CrAu3 (I4/mmm)

The starting structure is a calculated one from the Alexandria database (agm003261042).

Method
We optimised the atoms and lattice with plane-wave PBEsol in VASP, keeping the symmetry. For comparison we relaxed it with the machine-learned potential SevenNet-l3i5 and r2SCAN (VASP).

Computing times, on virtual CPUs of a shared Intel Xeon server
Method | k-points | One run
PBEsol (VASP) | 10×10×10 | not given
mBEEF (VASP) | 10×10×10 | not given
r2SCAN (VASP) | 10×10×10 | not given
SevenNet-l3i5 | n/a | under 1 s on 1 CPU
PBEsol+DMFT (w2dynamics) | 8×8×8 | 9.6 min on 8 CPUs
One run is the wall time to compute the 8-atom cell from scratch, at fixed geometry with those k-points, plus any analysis of its bands, orbitals and charges, which differs between methods. DMFT's k-points and times are for primitive cells, which can have fewer atoms, and one run covers its bands and all the iterations of its loop.

The density of states is a broadened average over interpolated bands, and can be 20% or more from the value at the Fermi level itself. Bulk CrAu3 was computed with parallel spins. At its relaxed geometry under PBEsol, one antiparallel start ends about 70 meV per magnetic atom higher, and no other order was tried.

Structure
data_CrAu3
_symmetry_space_group_name_H-M 'I4/mmm'
_symmetry_Int_Tables_number 139
_cell_length_a 4.052
_cell_length_b 4.052
_cell_length_c 15.978
_cell_angle_alpha 90
_cell_angle_beta 90
_cell_angle_gamma 90
loop_
_atom_site_label
_atom_site_fract_x
_atom_site_fract_y
_atom_site_fract_z
Cr1 0 0 0.1265
Au1 0 0.5 0
Au2 0 0.5 0.25
Au3 0 0 0.3759

Properties
Property | Method and value
Formation energy (eV/atom) | PBEsol gives 0.082, SevenNet-l3i5 gives 0.060, r2SCAN gives −0.082
Spin moment per atom (μB) | PBEsol gives 1.03, r2SCAN gives 1.08
Volume per atom (Å³) | PBEsol gives 16.39, SevenNet-l3i5 gives 17.48, r2SCAN gives 17.05
Bulk modulus (GPa) | SevenNet-l3i5 gives 118
Density of states at E_F (states/eV per atom) | PBEsol gives 0.39, r2SCAN gives 0.35

It has no band gap in PBEsol, and the states at the Fermi level are mainly Cr d and Au d. Dynamical mean-field theory (PBEsol+DMFT in w2dynamics; U = 4.5 eV and J = 0.7 eV on Cr d) describes the paramagnet at 600 K. Such results depend on U and J. The paramagnet is a bad metal, in which d electrons of Cr scatter too strongly to form quasiparticles, so it has no mass enhancement. It has unscreened d moments of up to 4.4 μB.

Stability
At 0 K, SevenNet-l3i5 finds a vibration that is very soft or unstable. In PBEsol it is unstable against its elements.